Relaxed structures: Cd5ZnSe4Te2

One point defect at a time was put into Cd5ZnSe4Te2: Cd vacancy (site 4 of 5); Cd vacancy (site 5 of 5). The perfect cell has 36 atoms. Its lattice was held, and the atoms relaxed.

Cd5ZnSe4Te2 (Cm), relaxed in r2SCAN:
{"group": "Cm", "cell": {"a": 16.209, "b": 4.381, "c": 10.451, "beta": 105.42}, "sites": [["Cd", "2a", 0.058, 0.5, 0.1006], ["Cd", "2a", 0.1088, 0.5, 0.7197], ["Cd", "2a", 0.2781, 0, 0.0579], ["Cd", "2a", 0.391, 0.5, 0.7859], ["Cd", "2a", 0.4378, 0.5, 0.3985], ["Se", "2a", 0.0131, 0, 0.6585], ["Se", "2a", 0.1835, 0.5, 0.9809], ["Se", "2a", 0.3419, 0, 0.3222], ["Se", "2a", 0.4028, 0, 0.9338], ["Te", "2a", 0.0724, 0, 0.2713], ["Te", "2a", 0.2373, 0.5, 0.5829], ["Zn", "2a", 0.227, 0, 0.4361]]}

Cd5ZnSe4Te2 (Cm), relaxed in r2SCAN+D3(BJ)-ATM:
{"group": "Cm", "cell": {"a": 16.13, "b": 4.363, "c": 10.404, "beta": 105.35}, "sites": [["Cd", "2a", 0.0581, 0.5, 0.1004], ["Cd", "2a", 0.1088, 0.5, 0.7195], ["Cd", "2a", 0.2781, 0, 0.0582], ["Cd", "2a", 0.3908, 0.5, 0.7861], ["Cd", "2a", 0.4378, 0.5, 0.3986], ["Se", "2a", 0.013, 0, 0.6586], ["Se", "2a", 0.1837, 0.5, 0.9806], ["Se", "2a", 0.342, 0, 0.3222], ["Se", "2a", 0.4028, 0, 0.9339], ["Te", "2a", 0.0724, 0, 0.2713], ["Te", "2a", 0.2373, 0.5, 0.5827], ["Zn", "2a", 0.2269, 0, 0.4361]]}

A neutral Cd vacancy (site 4 of 5) in Cd5ZnSe4Te2 (Cm), 36-atom cell, relaxed in r2SCAN:
35
Lattice="-8.1046 6.5712 0.0078 8.1046 6.5712 -0.0078 2.7685 0 -10.0778" pbc="T T T"
Cd -1.041 6.655 -9.524
Cd 7.064 8.678 -9.532
Cd 3.512 2.172 -9.151
Cd 3.512 6.59 -9.151
Cd 3.389 10.952 -9.208
Te 3.218 4.381 -7.331
Te -4.914 6.561 -7.334
Te 3.191 8.772 -7.342
Se -0.715 10.952 -6.945
Se -0.668 2.183 -6.841
Se -0.668 6.579 -6.841
Cd 0.658 4.381 -6.058
Cd 8.692 6.484 -6.076
Cd 0.588 8.848 -6.068
Zn 5.347 4.381 -5.69
Zn -2.836 6.575 -5.695
Zn 5.269 8.758 -5.703
Te -3.111 4.381 -4.196
Te 4.984 6.574 -4.19
Te -3.12 8.759 -4.183
Se 1.144 8.758 -3.451
Se 1.171 4.381 -3.445
Se -6.96 6.575 -3.444
Cd 2.503 10.952 -2.813
Cd 2.523 2.178 -2.72
Cd 2.523 6.584 -2.72
Cd -1.152 4.381 -2.145
Cd 6.949 6.468 -2.097
Cd -1.155 8.865 -2.089
Se -1.391 2.178 -0.666
Se -1.391 6.583 -0.666
Se -1.542 10.952 -0.568
Se -5.061 4.381 -0.184
Se 3.088 6.46 -0.164
Se -5.016 8.873 -0.156

A neutral Cd vacancy (site 4 of 5) in Cd5ZnSe4Te2 (Cm), 36-atom cell, relaxed in PBEsol:
35
Lattice="-8.0306 6.5166 0.007 8.0306 6.5166 -0.007 2.7423 0 -9.9881" pbc="T T T"
Cd 6.986 8.602 -9.451
Cd -1.045 6.603 -9.444
Cd 3.483 2.152 -9.071
Cd 3.483 6.537 -9.071
Cd 3.339 10.861 -9.126
Te 3.194 4.344 -7.269
Te -4.871 6.508 -7.271
Te 3.159 8.698 -7.278
Se -0.702 10.861 -6.923
Se -0.652 2.162 -6.786
Se -0.652 6.527 -6.786
Cd 0.661 4.344 -6.01
Cd 8.617 6.424 -6.022
Cd 0.586 8.781 -6.015
Zn 5.309 4.344 -5.642
Zn -2.807 6.522 -5.643
Zn 5.224 8.684 -5.65
Te -3.083 4.344 -4.158
Te 4.936 6.516 -4.151
Te -3.094 8.69 -4.144
Se 1.164 4.344 -3.415
Se -6.901 6.52 -3.41
Se 1.13 8.685 -3.417
Cd 2.481 10.861 -2.79
Cd 2.5 2.157 -2.687
Cd 2.5 6.531 -2.687
Cd -1.142 4.344 -2.126
Cd 6.881 6.406 -2.073
Cd -1.15 8.799 -2.066
Se -1.382 2.158 -0.659
Se -1.382 6.531 -0.659
Se -1.571 10.861 -0.544
Se -5.025 4.344 -0.181
Se 3.081 6.371 -0.152
Se -4.95 8.834 -0.145

A neutral Cd vacancy (site 4 of 5) in Cd5ZnSe4Te2 (Cm), 36-atom cell, relaxed in r2SCAN+D3(BJ)-ATM:
35
Lattice="-8.065 6.545 0.0038 8.065 6.545 -0.0038 2.7501 0 -10.0341" pbc="T T T"
Cd -1.047 6.635 -9.487
Cd 7.018 8.637 -9.49
Cd 3.359 10.908 -9.166
Cd 3.503 2.168 -9.113
Cd 3.503 6.559 -9.113
Te 3.197 4.363 -7.3
Te -4.894 6.539 -7.307
Te 3.171 8.733 -7.311
Se -0.716 10.908 -6.95
Se -0.665 2.173 -6.816
Se -0.665 6.553 -6.816
Cd 0.651 4.363 -6.033
Cd 8.644 6.453 -6.05
Cd 0.579 8.819 -6.046
Zn 5.324 4.363 -5.673
Zn -2.823 6.55 -5.671
Zn 5.242 8.721 -5.675
Te -3.099 4.363 -4.181
Te 4.959 6.544 -4.173
Te -3.106 8.728 -4.169
Se 1.164 4.363 -3.43
Se -6.933 6.55 -3.431
Se 1.132 8.721 -3.435
Cd 2.486 10.908 -2.8
Cd 2.51 2.169 -2.699
Cd 2.51 6.558 -2.699
Cd -1.15 4.363 -2.134
Cd 6.908 6.436 -2.077
Cd -1.157 8.835 -2.073
Se -1.383 2.169 -0.66
Se -1.383 6.558 -0.66
Se -1.563 10.908 -0.548
Se -5.038 4.363 -0.185
Se 3.097 6.403 -0.155
Se -4.968 8.868 -0.151

A neutral Cd vacancy (site 5 of 5) in Cd5ZnSe4Te2 (Cm), 36-atom cell, relaxed in r2SCAN:
35
Lattice="-8.1046 6.5712 0.0078 8.1046 6.5712 -0.0078 2.7685 0 -10.0778" pbc="T T T"
Cd 7.198 4.351 -9.549
Cd -1.043 6.571 -9.507
Cd 7.198 8.791 -9.549
Cd 3.341 2.192 -9.173
Cd 3.341 10.95 -9.173
Cd 3.437 6.571 -9.081
Te -4.903 6.571 -7.35
Te 3.215 4.373 -7.311
Te 3.215 8.769 -7.311
Se -0.656 2.189 -6.842
Se -0.667 6.571 -6.838
Se -0.656 10.954 -6.842
Cd 0.649 4.375 -6.015
Cd 8.802 6.571 -5.969
Cd 0.649 8.768 -6.015
Zn -2.839 6.571 -5.692
Zn 5.302 4.399 -5.649
Zn 5.302 8.743 -5.649
Te -3.114 4.393 -4.184
Te -3.114 8.75 -4.184
Te 5.137 6.571 -4.129
Se 1.182 4.398 -3.415
Se -7.178 6.571 -3.352
Se 1.182 8.745 -3.415
Cd 2.443 2.083 -2.87
Cd 2.443 11.059 -2.87
Cd 2.631 6.571 -2.805
Cd -1.162 4.333 -2.096
Cd -1.162 8.81 -2.096
Se -1.406 2.082 -0.784
Se -1.406 11.061 -0.784
Se -1.405 6.571 -0.646
Se -5.113 4.374 -0.206
Se 3.039 6.571 -0.158
Se -5.113 8.768 -0.206

A neutral Cd vacancy (site 5 of 5) in Cd5ZnSe4Te2 (Cm), 36-atom cell, relaxed in PBEsol:
35
Lattice="-8.0306 6.5166 0.007 8.0306 6.5166 -0.007 2.7423 0 -9.9881" pbc="T T T"
Cd 7.14 4.314 -9.47
Cd 7.14 8.719 -9.47
Cd -1.045 6.517 -9.424
Cd 3.298 2.183 -9.088
Cd 3.298 10.85 -9.088
Cd 3.406 6.517 -8.999
Te -4.862 6.517 -7.289
Te 3.187 4.34 -7.242
Te 3.187 8.693 -7.242
Se -0.644 2.167 -6.786
Se -0.654 6.517 -6.781
Se -0.644 10.866 -6.786
Cd 0.647 4.336 -5.964
Cd 0.647 8.697 -5.964
Cd 8.73 6.517 -5.91
Zn 5.254 4.378 -5.587
Zn -2.813 6.517 -5.641
Zn 5.254 8.655 -5.587
Te -3.093 4.355 -4.144
Te -3.093 8.678 -4.144
Te 5.144 6.517 -4.044
Se 1.169 4.363 -3.383
Se 1.169 8.67 -3.383
Se 8.907 6.517 -3.317
Cd 2.412 2.06 -2.851
Cd 2.412 10.973 -2.851
Cd 2.625 6.517 -2.797
Cd -1.157 4.294 -2.073
Cd -1.157 8.739 -2.073
Se -1.39 2.031 -0.807
Se -1.39 11.002 -0.807
Se -1.397 6.517 -0.639
Se -5.073 4.334 -0.207
Se 3.014 6.517 -0.162
Se -5.073 8.699 -0.207

A neutral Cd vacancy (site 5 of 5) in Cd5ZnSe4Te2 (Cm), 36-atom cell, relaxed in r2SCAN+D3(BJ)-ATM:
35
Lattice="-8.065 6.545 0.0038 8.065 6.545 -0.0038 2.7501 0 -10.0341" pbc="T T T"
Cd 7.166 4.336 -9.511
Cd -1.049 6.545 -9.467
Cd 7.166 8.754 -9.511
Cd 3.314 2.186 -9.136
Cd 3.314 10.904 -9.136
Cd 3.413 6.545 -9.036
Te 3.2 4.354 -7.275
Te -4.884 6.545 -7.324
Te 3.2 8.736 -7.275
Se -0.653 2.181 -6.818
Se -0.666 6.545 -6.812
Se -0.653 10.909 -6.818
Cd 0.645 4.358 -5.99
Cd 0.645 8.732 -5.99
Cd 8.757 6.545 -5.941
Zn -2.829 6.545 -5.669
Zn 5.277 4.384 -5.615
Zn 5.277 8.706 -5.615
Te -3.106 4.377 -4.165
Te -3.106 8.713 -4.165
Te 5.143 6.545 -4.088
Se 1.173 4.386 -3.398
Se 1.173 8.704 -3.398
Se 8.96 6.545 -3.341
Cd 2.419 2.075 -2.858
Cd 2.419 11.015 -2.858
Cd 2.63 6.545 -2.793
Cd -1.163 4.311 -2.081
Cd -1.163 8.779 -2.081
Se -1.396 2.046 -0.804
Se -1.396 11.044 -0.804
Se -1.401 6.545 -0.643
Se -5.088 4.353 -0.21
Se 3.024 6.545 -0.155
Se -5.088 8.737 -0.21
